Relaxed structures: Bi3SbTe6

In Bi3SbTe6, every Te atom was replaced by S or Se. Each began in the structure of Bi3SbTe6, and the atoms and the lattice relaxed within its symmetry.

Bi3SbS6 (R3m), relaxed in LDA (CP2K):
{"group": "R3m", "cell": {"a": 3.954, "c": 53.156}, "sites": [["Bi", "3a", 0, 0, 0.2984], ["Bi", "3a", 0, 0, 0.7009], ["Bi", "3a", 0, 0, 0.8001], ["S", "3a", 0, 0, 0.1055], ["S", "3a", 0, 0, 0.3954], ["S", "3a", 0, 0, 0.5014], ["S", "3a", 0, 0, 0.6039], ["S", "3a", 0, 0, 0.8938], ["S", "3a", 0, 0, 0.9996], ["Sb", "3a", 0, 0, 0.2008]]}
